Relaxed structures: Ti3Co2Pd2As4

In Ti3Co2Pd2As4, one Pd atom in 6 (10-fold site) was replaced by Ir, Pt or Au. All runs used one cell of 33 atoms, in which the atoms and the lattice relaxed.

Ti3Co2Pd2As4 (Pm), relaxed in HSE06:
{"group": "Pm", "cell": {"a": 6.276, "b": 3.731, "c": 7.156, "beta": 91.57}, "sites": [["As", "1a", 0.2707, 0, 0.095], ["As", "1a", 0.772, 0, 0.8215], ["As", "1b", 0.2817, 0.5, 0.5298], ["As", "1b", 0.7655, 0.5, 0.29], ["Co", "1a", 0.6619, 0, 0.1279], ["Co", "1b", 0.4079, 0.5, 0.2251], ["Pd", "1a", 0.1909, 0, 0.7467], ["Pd", "1b", 0.8846, 0.5, 0.6122], ["Ti", "1a", 0.5557, 0, 0.4825], ["Ti", "1b", 0.0005, 0.5, 0.0025], ["Ti", "1b", 0.4952, 0.5, 0.8702]]}

Ti3Co2Pd2As4 (Pm), relaxed in HSE03:
{"group": "Pm", "cell": {"a": 6.273, "b": 3.739, "c": 7.161, "beta": 91.55}, "sites": [["As", "1a", 0.2708, 0, 0.0956], ["As", "1a", 0.7725, 0, 0.8215], ["As", "1b", 0.2819, 0.5, 0.5302], ["As", "1b", 0.7665, 0.5, 0.2889], ["Co", "1a", 0.6603, 0, 0.1276], ["Co", "1b", 0.4072, 0.5, 0.2256], ["Pd", "1a", 0.191, 0, 0.7468], ["Pd", "1b", 0.8843, 0.5, 0.6117], ["Ti", "1a", 0.556, 0, 0.4822], ["Ti", "1b", 0.0004, 0.5, 0.0027], ["Ti", "1b", 0.4957, 0.5, 0.8706]]}

Ir substituting for Pd (10-fold site) in Ti3Co2Pd2As4 (Pm), 1 in 6, relaxed in r2SCAN:
33
Lattice="6.2569 -3.7724 -0.0006 0.1673 -3.7754 -7.1637 6.2593 7.5488 0.002" pbc="T T T"
Ti 3.3 -3.759 -6.235
Ti 3.337 -0.007 -6.228
Ti 9.552 -0.012 -6.229
As 1.539 -1.917 -5.873
As 7.798 -1.864 -5.867
As 7.824 1.889 -5.897
Pd 5.167 1.878 -5.358
Pd 5.19 -5.674 -5.337
Pd 5.189 -1.868 -5.34
Ir 7.2 -3.779 -4.463
Pd 7.094 0.042 -4.373
Pd 7.091 3.735 -4.38
As 4.711 -3.765 -3.799
As 4.619 0.009 -3.772
As 10.826 -0.017 -3.806
Ti 9.076 -1.926 -3.46
Ti 2.832 -1.846 -3.468
Ti 9.135 1.899 -3.433
As 1.424 0 -2.077
As 7.721 0.002 -2.031
As 7.739 3.775 -2.047
Co 10.035 3.768 -1.677
Co 3.74 0.006 -1.632
Co 10.008 0.006 -1.632
Co 2.157 1.88 -0.882
Co 8.437 1.887 -0.871
Co 8.441 5.671 -0.915
As 4.536 -1.893 -0.671
As 4.549 1.892 -0.685
As 10.822 1.892 -0.705
Ti 6.227 0.002 -0.005
Ti 6.25 3.79 -0.032
Ti 12.5 3.76 -0.023

Ir substituting for Pd (10-fold site) in Ti3Co2Pd2As4 (Pm), 1 in 6, relaxed in PBEsol:
33
Lattice="6.1749 -3.7543 -0.0017 0.1668 -3.7565 -7.1452 6.1764 7.511 0.0005" pbc="T T T"
Ti 6.314 -3.755 -7.142
Ti 3.264 -3.744 -6.219
Ti 3.294 -0.004 -6.216
Ti 9.434 -0.011 -6.215
As 1.526 -1.902 -5.857
As 7.702 -1.858 -5.855
As 7.722 1.88 -5.875
Pd 5.127 -5.641 -5.32
Pd 5.129 -1.864 -5.322
Pd 5.114 1.87 -5.334
Ir 7.1 -3.76 -4.446
Pd 7.016 0.03 -4.377
Pd 7.01 3.727 -4.383
As 4.657 -3.746 -3.777
As 4.577 0.006 -3.762
As 10.708 -0.015 -3.796
Ti 8.958 -1.916 -3.461
Ti 2.793 -1.843 -3.465
Ti 9.009 1.889 -3.437
As 1.386 -0.001 -2.071
As 7.607 3.758 -2.052
As 7.597 0 -2.04
Co 9.901 3.752 -1.674
Co 3.698 0.004 -1.639
Co 9.883 0.004 -1.645
Co 2.115 1.872 -0.882
Co 8.306 1.876 -0.878
Co 8.309 5.641 -0.907
As 4.48 -1.882 -0.671
As 4.492 1.882 -0.684
As 10.679 1.881 -0.7
Ti 12.334 3.744 -0.01
Ti 6.167 3.769 -0.017

Ir substituting for Pd (10-fold site) in Ti3Co2Pd2As4 (Pm), 1 in 6, relaxed in HSE06:
33
Lattice="6.2555 -3.7314 -0.0043 0.1709 -3.7352 -7.1408 6.2581 7.4669 -0.0003" pbc="T T T"
Ti 3.306 -3.719 -6.207
Ti 3.343 -0.012 -6.198
Ti 9.555 -0.004 -6.201
As 1.551 -1.894 -5.859
As 7.826 1.872 -5.887
As 7.81 -1.845 -5.847
Pd 5.181 -5.62 -5.319
Pd 5.189 -1.843 -5.323
Pd 5.173 1.862 -5.342
Ir 7.174 -3.743 -4.464
Pd 7.085 0.045 -4.361
Pd 7.084 3.697 -4.364
As 4.707 -3.724 -3.765
As 10.828 -0.018 -3.776
As 4.618 0.009 -3.748
Ti 9.086 -1.894 -3.475
Ti 2.842 -1.841 -3.474
Ti 9.139 1.878 -3.436
As 1.478 0.001 -2.116
As 7.762 0.003 -2.059
As 7.785 3.731 -2.069
Co 3.722 0.007 -1.61
Co 9.991 -0.001 -1.595
Co 10.02 3.728 -1.633
Co 2.102 1.853 -0.908
Co 8.39 1.863 -0.888
Co 8.38 5.614 -0.935
As 4.553 -1.865 -0.67
As 4.572 1.863 -0.68
As 10.832 1.868 -0.696
Ti 6.23 -0.003 -0.005
Ti 6.257 3.746 -0.036
Ti 12.5 3.727 -0.033

Ir substituting for Pd (10-fold site) in Ti3Co2Pd2As4 (Pm), 1 in 6, relaxed in HSE03:
33
Lattice="6.2554 -3.7388 -0.0023 0.169 -3.7419 -7.1445 6.2577 7.4812 0.0008" pbc="T T T"
Ti 3.301 -3.725 -6.214
Ti 3.338 -0.014 -6.203
Ti 9.549 -0.005 -6.207
As 1.543 -1.9 -5.863
As 7.822 1.876 -5.888
As 7.805 -1.848 -5.85
Pd 5.182 -5.629 -5.319
Pd 5.189 -1.846 -5.325
Pd 5.167 1.863 -5.345
Ir 7.178 -3.749 -4.46
Pd 7.083 0.047 -4.359
Pd 7.08 3.701 -4.36
As 4.709 -3.73 -3.769
As 4.615 0.009 -3.75
As 10.825 -0.018 -3.78
Ti 9.081 -1.899 -3.47
Ti 2.837 -1.842 -3.474
Ti 9.136 1.882 -3.435
As 1.471 0 -2.106
As 7.755 0.004 -2.053
As 7.779 3.739 -2.061
Co 3.725 0.007 -1.612
Co 9.993 0 -1.596
Co 10.023 3.735 -1.64
Co 2.115 1.86 -0.904
Co 8.4 1.867 -0.883
Co 8.394 5.624 -0.931
As 4.552 -1.87 -0.671
As 4.571 1.868 -0.683
As 10.832 1.873 -0.699
Ti 6.233 -0.002 -0.004
Ti 12.5 3.732 -0.03
Ti 6.255 3.755 -0.036

Pt substituting for Pd (10-fold site) in Ti3Co2Pd2As4 (Pm), 1 in 6, relaxed in r2SCAN:
33
Lattice="6.2595 -3.7767 -0.0094 0.1791 -3.7772 -7.1801 6.2596 7.5537 -0.0088" pbc="T T T"
Ti 3.312 -3.775 -6.258
Ti 3.316 -0.003 -6.252
Ti 9.571 0 -6.265
As 1.564 -1.908 -5.906
As 7.824 -1.87 -5.916
As 7.831 1.888 -5.911
Pd 5.203 -5.671 -5.369
Pd 5.205 -1.88 -5.374
Pd 5.194 1.884 -5.376
Pt 7.156 -3.778 -4.412
Pd 7.106 0.016 -4.402
Pd 7.109 3.76 -4.404
As 4.623 -3.771 -3.824
As 4.603 0.002 -3.816
As 10.845 -0.008 -3.838
Ti 2.857 -1.876 -3.462
Ti 9.108 -1.901 -3.472
Ti 9.131 1.889 -3.457
As 7.723 0 -2.056
As 7.733 3.779 -2.061
As 1.448 -0.001 -2.038
Co 3.755 0.002 -1.655
Co 10.024 0 -1.662
Co 10.032 3.776 -1.67
Co 2.183 1.889 -0.9
Co 8.448 1.887 -0.91
Co 8.448 5.666 -0.913
As 4.556 -1.887 -0.694
As 4.557 1.888 -0.697
As 10.82 1.888 -0.712
Ti 6.247 0 -0.023
Ti 6.252 3.784 -0.035
Ti 12.502 3.77 -0.031

Pt substituting for Pd (10-fold site) in Ti3Co2Pd2As4 (Pm), 1 in 6, relaxed in PBEsol:
33
Lattice="6.175 -3.7594 -0.0083 0.1755 -3.7598 -7.1586 6.175 7.5189 -0.0076" pbc="T T T"
Ti 12.507 -0.007 -7.174
Ti 3.272 -3.759 -6.239
Ti 3.276 -0.002 -6.234
Ti 9.447 0 -6.244
As 1.545 -1.898 -5.885
As 7.72 -1.862 -5.895
As 7.724 1.879 -5.885
Pd 5.138 -5.643 -5.345
Pd 5.139 -1.873 -5.35
Pd 5.133 1.876 -5.349
Pt 7.061 -3.76 -4.403
Pd 7.023 0.01 -4.4
Pd 7.024 3.747 -4.401
As 4.571 -3.755 -3.806
As 4.561 0.001 -3.8
As 10.721 -0.006 -3.82
Ti 2.815 -1.868 -3.457
Ti 8.986 -1.891 -3.467
Ti 9.002 1.879 -3.454
As 7.594 -0.001 -2.058
As 7.6 3.762 -2.062
As 1.406 -0.001 -2.035
Co 3.71 0.001 -1.658
Co 9.893 0 -1.667
Co 9.897 3.759 -1.671
Co 2.135 1.882 -0.896
Co 8.312 1.878 -0.908
Co 8.313 5.639 -0.904
As 4.497 -1.879 -0.691
As 4.499 1.88 -0.694
As 10.675 1.879 -0.707
Ti 6.163 0 -0.009
Ti 6.166 3.767 -0.02

Pt substituting for Pd (10-fold site) in Ti3Co2Pd2As4 (Pm), 1 in 6, relaxed in HSE06:
33
Lattice="6.2684 -3.7335 -0.0126 0.1833 -3.7336 -7.1553 6.2685 7.4673 -0.0126" pbc="T T T"
Ti 3.327 -3.733 -6.227
Ti 3.327 -0.005 -6.221
Ti 9.593 0.003 -6.238
As 1.579 -1.885 -5.889
As 7.848 -1.85 -5.901
As 7.853 1.868 -5.899
Pd 5.214 -1.857 -5.353
Pd 5.202 1.864 -5.352
Pd 5.213 -5.607 -5.348
Pt 7.141 -3.734 -4.407
Pd 7.103 0.017 -4.395
Pd 7.106 3.717 -4.392
As 4.63 -3.729 -3.789
As 4.609 0.002 -3.788
As 10.865 -0.006 -3.809
Ti 2.87 -1.859 -3.469
Ti 9.13 -1.874 -3.482
Ti 9.15 1.867 -3.468
As 1.508 -0.001 -2.074
As 7.787 0.003 -2.091
As 7.798 3.732 -2.092
Co 3.743 0.002 -1.623
Co 10.02 -0.002 -1.628
Co 10.03 3.734 -1.634
Co 2.128 1.867 -0.924
Co 8.411 1.865 -0.93
Co 8.403 5.602 -0.94
As 4.581 -1.863 -0.685
As 4.583 1.864 -0.688
As 10.851 1.865 -0.7
Ti 6.258 0 -0.029
Ti 6.265 3.741 -0.037
Ti 12.526 3.726 -0.037

Pt substituting for Pd (10-fold site) in Ti3Co2Pd2As4 (Pm), 1 in 6, relaxed in HSE03:
33
Lattice="6.2654 -3.741 -0.0109 0.1813 -3.7411 -7.1612 6.2654 7.4819 -0.0108" pbc="T T T"
Ti 3.321 -3.74 -6.235
Ti 3.321 -0.005 -6.229
Ti 9.584 0.003 -6.244
As 1.572 -1.889 -5.894
As 7.839 -1.854 -5.905
As 7.844 1.872 -5.903
Pd 5.208 -5.618 -5.352
Pd 5.209 -1.861 -5.357
Pd 5.197 1.867 -5.357
Pt 7.139 -3.741 -4.403
Pd 7.099 0.017 -4.392
Pd 7.103 3.725 -4.389
As 4.627 -3.736 -3.793
As 4.605 0.002 -3.792
As 10.858 -0.006 -3.812
Ti 2.865 -1.863 -3.469
Ti 9.122 -1.878 -3.48
Ti 9.143 1.871 -3.466
As 1.5 -0.001 -2.067
As 7.775 0.003 -2.083
As 7.787 3.739 -2.084
Co 3.745 0.002 -1.625
Co 10.018 -0.002 -1.63
Co 10.028 3.741 -1.636
Co 2.138 1.871 -0.922
Co 8.416 1.869 -0.927
Co 8.409 5.612 -0.935
As 4.579 -1.867 -0.688
As 4.58 1.868 -0.691
As 10.845 1.869 -0.703
Ti 6.257 0 -0.028
Ti 6.262 3.748 -0.037
Ti 12.52 3.733 -0.035

Au substituting for Pd (10-fold site) in Ti3Co2Pd2As4 (Pm), 1 in 6, relaxed in r2SCAN:
33
Lattice="6.2945 -3.778 -0.0137 0.1854 -3.778 -7.1962 6.2939 7.555 -0.0132" pbc="T T T"
Ti 12.743 -0.004 -7.216
Ti 3.331 -3.8 -6.305
Ti 3.325 0.011 -6.296
Ti 9.638 0.009 -6.303
As 7.893 -1.865 -5.968
As 1.602 -1.906 -5.938
As 7.872 1.881 -5.918
Pd 5.239 -5.657 -5.391
Pd 5.231 -1.896 -5.395
Pd 5.242 1.885 -5.391
Pd 7.146 -0.02 -4.427
Pd 7.148 3.788 -4.425
Au 7.103 -3.764 -4.323
As 4.519 -3.78 -3.861
As 4.605 -0.002 -3.859
As 10.919 0.002 -3.864
Ti 2.87 -1.878 -3.451
Ti 9.191 -1.87 -3.473
Ti 9.155 1.858 -3.479
As 7.763 -0.009 -2.071
As 7.767 3.777 -2.071
As 1.504 0.004 -1.95
Co 3.803 -0.003 -1.667
Co 10.091 -0.002 -1.683
Co 10.071 3.781 -1.673
Co 2.248 1.908 -0.899
Co 8.516 1.882 -0.94
Co 8.522 5.649 -0.896
As 4.606 -1.889 -0.714
As 4.605 1.886 -0.707
As 10.883 1.891 -0.723
Ti 6.309 -0.001 -0.036
Ti 6.286 3.782 -0.041

Au substituting for Pd (10-fold site) in Ti3Co2Pd2As4 (Pm), 1 in 6, relaxed in PBEsol:
33
Lattice="6.2013 -3.7618 -0.0105 0.179 -3.7618 -7.1745 6.2006 7.5225 -0.01" pbc="T T T"
Ti 12.549 -0.006 -7.177
Ti 3.284 -3.783 -6.278
Ti 3.275 0.01 -6.265
Ti 9.497 0.01 -6.272
As 1.574 -1.902 -5.916
As 7.771 -1.853 -5.943
As 7.752 1.874 -5.892
Pd 5.169 -5.635 -5.362
Pd 5.158 -1.886 -5.367
Pd 5.167 1.878 -5.363
Pd 7.049 -0.018 -4.42
Pd 7.055 3.769 -4.417
Au 7.022 -3.748 -4.33
As 4.469 -3.764 -3.844
As 4.56 -0.001 -3.836
As 10.779 0.002 -3.839
Ti 9.05 -1.862 -3.467
Ti 9.017 1.849 -3.472
Ti 2.826 -1.868 -3.449
As 7.619 -0.008 -2.071
As 7.625 3.76 -2.07
As 1.456 0.004 -1.955
Co 3.75 -0.002 -1.668
Co 9.943 -0.002 -1.681
Co 9.926 3.764 -1.673
Co 2.189 1.901 -0.896
Co 8.364 1.875 -0.932
Co 8.37 5.623 -0.889
As 4.537 -1.882 -0.707
As 4.537 1.879 -0.7
As 10.72 1.882 -0.714
Ti 6.213 -0.001 -0.018
Ti 6.19 3.768 -0.025

Au substituting for Pd (10-fold site) in Ti3Co2Pd2As4 (Pm), 1 in 6, relaxed in HSE06:
33
Lattice="6.2885 -3.7428 -0.0144 0.186 -3.7429 -7.1636 6.2884 7.4854 -0.0142" pbc="T T T"
Ti 3.326 -3.765 -6.279
Ti 3.326 0.012 -6.276
Ti 9.63 0.008 -6.277
As 1.601 -1.885 -5.915
As 7.887 -1.85 -5.945
As 7.866 1.863 -5.9
Pd 5.223 -5.604 -5.362
Pd 5.213 -1.879 -5.366
Pd 5.229 1.868 -5.362
Pd 7.134 -0.023 -4.404
Pd 7.135 3.756 -4.404
Au 7.08 -3.729 -4.307
As 4.511 -3.745 -3.832
As 4.601 -0.001 -3.827
As 10.909 0.003 -3.832
Ti 9.189 -1.853 -3.453
Ti 9.148 1.839 -3.466
Ti 2.871 -1.858 -3.435
As 7.786 -0.009 -2.077
As 7.793 3.744 -2.081
As 1.527 0.004 -1.961
Co 3.786 -0.004 -1.635
Co 10.065 0.001 -1.65
Co 10.048 3.746 -1.642
Co 8.478 1.868 -0.952
Co 2.221 1.889 -0.906
Co 8.49 5.596 -0.912
As 4.622 -1.873 -0.71
As 4.619 1.87 -0.705
As 10.899 1.874 -0.721
Ti 6.306 0 -0.048
Ti 6.29 3.745 -0.044
Ti 12.562 3.741 -0.03

Au substituting for Pd (10-fold site) in Ti3Co2Pd2As4 (Pm), 1 in 6, relaxed in HSE03:
33
Lattice="6.2868 -3.7505 -0.0138 0.1852 -3.7505 -7.1703 6.2865 7.5004 -0.0135" pbc="T T T"
Ti 3.324 -3.773 -6.284
Ti 3.322 0.012 -6.28
Ti 9.625 0.008 -6.281
As 7.882 -1.853 -5.951
As 1.6 -1.889 -5.921
As 7.862 1.866 -5.905
Pd 5.222 -5.615 -5.367
Pd 5.212 -1.882 -5.371
Pd 5.228 1.872 -5.367
Pd 7.133 -0.023 -4.407
Pd 7.135 3.763 -4.406
Au 7.081 -3.736 -4.31
As 4.508 -3.753 -3.837
As 4.599 -0.001 -3.833
As 10.904 0.003 -3.837
Ti 9.184 -1.857 -3.455
Ti 9.143 1.843 -3.467
Ti 2.869 -1.862 -3.438
As 7.779 -0.01 -2.074
As 7.786 3.751 -2.077
As 1.523 0.004 -1.959
Co 10.067 0 -1.653
Co 3.789 -0.004 -1.638
Co 10.049 3.753 -1.645
Co 8.481 1.871 -0.952
Co 2.225 1.893 -0.906
Co 8.492 5.608 -0.91
As 4.619 -1.877 -0.712
As 4.617 1.874 -0.707
As 10.893 1.878 -0.722
Ti 6.304 0 -0.047
Ti 12.557 3.748 -0.028
Ti 6.287 3.753 -0.045
